Relaxed structures: Ta2Rh2GaAl

In Ta2Rh2GaAl, a fraction x of the Rh atoms was replaced by Ru. Every composition used one cell of 12 atoms with 4 of these sites, and the atoms and the lattice relaxed.

Ta2Rh2GaAl (Amm2), relaxed in r2SCAN (our DFT code):
{"group": "Amm2", "cell": {"a": 5.29, "b": 4.449, "c": 7.705}, "sites": [["Al", "2a", 0, 0, 0.6667], ["Ga", "2b", 0.5, 0, 0.3333], ["Rh", "2a", 0, 0, 0.3334], ["Rh", "2b", 0.5, 0, 0.6666], ["Ta", "4c", 0.2503, 0, 0]]}

Ta2Rh2GaAl (started in Amm2), relaxed in PBEsol (our DFT code) (doubtful: it relaxed to a cell whose proportions differ from the given one's by over 8%):
{"group": "P-6m2", "cell": {"a": 4.43, "c": 5.265}, "sites": [["Al", "1c", "1/3", "2/3", 0], ["Ga", "1b", 0, 0, 0.5], ["Rh", "1a", 0, 0, 0], ["Rh", "1d", "1/3", "2/3", 0.5], ["Ta", "2i", "2/3", "1/3", 0.2502]]}

Ta2Rh2GaAl (started in Amm2), relaxed in BEEF-vdW (VASP):
{"group": "P-6m2", "cell": {"a": 4.488, "c": 5.344}, "sites": [["Al", "1c", "1/3", "2/3", 0], ["Ga", "1b", 0, 0, 0.5], ["Rh", "1a", 0, 0, 0], ["Rh", "1d", "1/3", "2/3", 0.5], ["Ta", "2i", "2/3", "1/3", 0.2498]]}

Ta2Rh2GaAl (Amm2), relaxed in r2SCAN+SOC (our DFT code):
{"group": "Amm2", "cell": {"a": 5.303, "b": 4.442, "c": 7.698}, "sites": [["Al", "2a", 0, 0, 0.6666], ["Ga", "2b", 0.5, 0, 0.3334], ["Rh", "2a", 0, 0, 0.3334], ["Rh", "2b", 0.5, 0, 0.6667], ["Ta", "4c", 0.2504, 0, 0]]}

Ta2Rh2GaAl (Amm2), relaxed in HSE06 (our DFT code):
{"group": "Amm2", "cell": {"a": 5.267, "b": 4.451, "c": 7.704}, "sites": [["Al", "2a", 0, 0, 0.6668], ["Ga", "2b", 0.5, 0, 0.3331], ["Rh", "2a", 0, 0, 0.3336], ["Rh", "2b", 0.5, 0, 0.6665], ["Ta", "4c", 0.2504, 0, 0]]}

Ta2Rh2GaAl (Amm2), relaxed in HISS (our DFT code):
{"group": "Amm2", "cell": {"a": 5.258, "b": 4.435, "c": 7.678}, "sites": [["Al", "2a", 0, 0, 0.6668], ["Ga", "2b", 0.5, 0, 0.3332], ["Rh", "2a", 0, 0, 0.3335], ["Rh", "2b", 0.5, 0, 0.6665], ["Ta", "4c", 0.2506, 0, 0]]}

Ta4RuRh3Ga2Al2 (Imm2), relaxed in PBEsol (our DFT code) (doubtful: it relaxed to a cell whose proportions differ from the given one's by over 8%):
{"group": "Imm2", "cell": {"a": 4.421, "b": 10.562, "c": 7.663}, "sites": [["Al", "2a", 0, 0, 0.3352], ["Al", "2b", 0, 0.5, 0.3314], ["Ga", "4d", 0, 0.2486, 0.6666], ["Rh", "2a", 0, 0, 0.6679], ["Rh", "4d", 0, 0.2502, 0.3334], ["Ru", "2b", 0, 0.5, 0.6652], ["Ta", "4d", 0, 0.1239, 0.0033], ["Ta", "4d", 0, 0.3754, 0.9968]]}

Ta4RuRh3Ga2Al2 (Imm2), relaxed in HSE06 (our DFT code):
{"group": "Imm2", "cell": {"a": 4.434, "b": 10.595, "c": 7.687}, "sites": [["Al", "2a", 0, 0, 0.3357], ["Al", "2b", 0, 0.5, 0.3311], ["Ga", "4d", 0, 0.248, 0.6665], ["Rh", "2a", 0, 0, 0.6683], ["Rh", "4d", 0, 0.2501, 0.3333], ["Ru", "2b", 0, 0.5, 0.665], ["Ta", "4d", 0, 0.1235, 0.004], ["Ta", "4d", 0, 0.3754, 0.9961]]}

Ta4RuRh3Ga2Al2 (Imm2), relaxed in HISS (our DFT code):
{"group": "Imm2", "cell": {"a": 4.42, "b": 10.575, "c": 7.661}, "sites": [["Al", "2a", 0, 0, 0.3359], ["Al", "2b", 0, 0.5, 0.3309], ["Ga", "4d", 0, 0.2476, 0.6665], ["Rh", "2a", 0, 0, 0.6685], ["Rh", "4d", 0, 0.2504, 0.3333], ["Ru", "2b", 0, 0.5, 0.6648], ["Ta", "4d", 0, 0.1234, 0.0043], ["Ta", "4d", 0, 0.3753, 0.9959]]}

Ta2RuRhGaAl (Amm2), relaxed in r2SCAN (our DFT code):
{"group": "Amm2", "cell": {"a": 5.332, "b": 4.436, "c": 7.672}, "sites": [["Al", "2a", 0, 0, 0.333], ["Ga", "2b", 0.5, 0, 0.6669], ["Rh", "2a", 0, 0, 0.6665], ["Ru", "2b", 0.5, 0, 0.3335], ["Ta", "4c", 0.2549, 0, 0]]}

Ta2RuRhGaAl (Amm2), relaxed in PBEsol (our DFT code) (doubtful: it relaxed to a cell whose proportions differ from the given one's by over 8%):
{"group": "Amm2", "cell": {"a": 5.307, "b": 4.417, "c": 7.641}, "sites": [["Al", "2a", 0, 0, 0.6669], ["Ga", "2b", 0.5, 0, 0.3331], ["Rh", "2a", 0, 0, 0.3335], ["Ru", "2b", 0.5, 0, 0.6665], ["Ta", "4c", 0.2548, 0, 0]]}

Ta2RuRhGaAl (Amm2), relaxed in BEEF-vdW (VASP):
{"group": "Amm2", "cell": {"a": 5.383, "b": 4.473, "c": 7.736}, "sites": [["Al", "2a", 0, 0, 0.3331], ["Ga", "2b", 0.5, 0, 0.667], ["Rh", "2a", 0, 0, 0.6665], ["Ru", "2b", 0.5, 0, 0.3334], ["Ta", "4c", 0.2546, 0, 0]]}

Ta2RuRhGaAl (Amm2), relaxed in r2SCAN+SOC (our DFT code):
{"group": "Amm2", "cell": {"a": 5.338, "b": 4.432, "c": 7.669}, "sites": [["Al", "2a", 0, 0, 0.6669], ["Ga", "2b", 0.5, 0, 0.3331], ["Rh", "2a", 0, 0, 0.3335], ["Ru", "2b", 0.5, 0, 0.6665], ["Ta", "4c", 0.2548, 0, 0]]}

Ta2RuRhGaAl (Amm2), relaxed in HSE06 (our DFT code):
{"group": "Amm2", "cell": {"a": 5.323, "b": 4.431, "c": 7.66}, "sites": [["Al", "2a", 0, 0, 0.667], ["Ga", "2b", 0.5, 0, 0.3331], ["Rh", "2a", 0, 0, 0.3336], ["Ru", "2b", 0.5, 0, 0.6665], ["Ta", "4c", 0.2551, 0, 0.9999]]}

Ta2RuRhGaAl (Amm2), relaxed in HISS (our DFT code):
{"group": "Amm2", "cell": {"a": 5.312, "b": 4.416, "c": 7.632}, "sites": [["Al", "2a", 0, 0, 0.333], ["Ga", "2b", 0.5, 0, 0.667], ["Rh", "2a", 0, 0, 0.6664], ["Ru", "2b", 0.5, 0, 0.3336], ["Ta", "4c", 0.2553, 0, 0.0001]]}

Ta4Ru3RhGa2Al2 (Imm2), unstable to distortion according to a learned potential, relaxed in PBEsol (our DFT code) (doubtful: it relaxed to a cell whose proportions differ from the given one's by over 8%):
{"group": "Imm2", "cell": {"a": 4.41, "b": 10.641, "c": 7.634}, "sites": [["Al", "2a", 0, 0, 0.3307], ["Al", "2b", 0, 0.5, 0.3354], ["Ga", "4d", 0, 0.2521, 0.6669], ["Rh", "2b", 0, 0.5, 0.6684], ["Ru", "2a", 0, 0, 0.6644], ["Ru", "4d", 0, 0.2506, 0.3335], ["Ta", "4d", 0, 0.1264, 0.9955], ["Ta", "4d", 0, 0.3739, 0.0047]]}

Ta4Ru3RhGa2Al2 (Imm2), unstable to distortion according to a learned potential, relaxed in HSE06 (our DFT code):
{"group": "Imm2", "cell": {"a": 4.421, "b": 10.675, "c": 7.653}, "sites": [["Al", "2a", 0, 0, 0.3304], ["Al", "2b", 0, 0.5, 0.3359], ["Ga", "4d", 0, 0.2529, 0.6668], ["Rh", "2b", 0, 0.5, 0.6688], ["Ru", "2a", 0, 0, 0.6639], ["Ru", "4d", 0, 0.2504, 0.3333], ["Ta", "4d", 0, 0.1265, 0.9943], ["Ta", "4d", 0, 0.3739, 0.006]]}

Ta4Ru3RhGa2Al2 (Imm2), unstable to distortion according to a learned potential, relaxed in HISS (our DFT code):
{"group": "Imm2", "cell": {"a": 4.407, "b": 10.651, "c": 7.623}, "sites": [["Al", "2a", 0, 0, 0.3305], ["Al", "2b", 0, 0.5, 0.336], ["Ga", "4d", 0, 0.2532, 0.6668], ["Rh", "2b", 0, 0.5, 0.6686], ["Ru", "2a", 0, 0, 0.6643], ["Ru", "4d", 0, 0.2498, 0.3333], ["Ta", "4d", 0, 0.1266, 0.9942], ["Ta", "4d", 0, 0.3738, 0.006]]}

Ta2Ru2GaAl (Amm2), relaxed in r2SCAN (our DFT code):
{"group": "Amm2", "cell": {"a": 5.361, "b": 4.424, "c": 7.653}, "sites": [["Al", "2a", 0, 0, 0.6666], ["Ga", "2b", 0.5, 0, 0.3334], ["Ru", "2a", 0, 0, 0.3333], ["Ru", "2b", 0.5, 0, 0.6668], ["Ta", "4c", 0.2509, 0, 0]]}

Ta2Ru2GaAl (Amm2), relaxed in PBEsol (our DFT code) (doubtful: it relaxed to a cell whose proportions differ from the given one's by over 8%):
{"group": "Amm2", "cell": {"a": 5.335, "b": 4.406, "c": 7.621}, "sites": [["Al", "2a", 0, 0, 0.6667], ["Ga", "2b", 0.5, 0, 0.3333], ["Ru", "2a", 0, 0, 0.3333], ["Ru", "2b", 0.5, 0, 0.6667], ["Ta", "4c", 0.2509, 0, 0]]}

Ta2Ru2GaAl (Amm2), relaxed in HSE06 (our DFT code):
{"group": "Amm2", "cell": {"a": 5.355, "b": 4.414, "c": 7.637}, "sites": [["Al", "2a", 0, 0, 0.3335], ["Ga", "2b", 0.5, 0, 0.6666], ["Ru", "2a", 0, 0, 0.6668], ["Ru", "2b", 0.5, 0, 0.3332], ["Ta", "4c", 0.2508, 0, 0]]}

Ta2Ru2GaAl (Amm2), relaxed in HISS (our DFT code):
{"group": "Amm2", "cell": {"a": 5.343, "b": 4.397, "c": 7.61}, "sites": [["Al", "2a", 0, 0, 0.6665], ["Ga", "2b", 0.5, 0, 0.3335], ["Ru", "2a", 0, 0, 0.3331], ["Ru", "2b", 0.5, 0, 0.667], ["Ta", "4c", 0.2509, 0, 0]]}
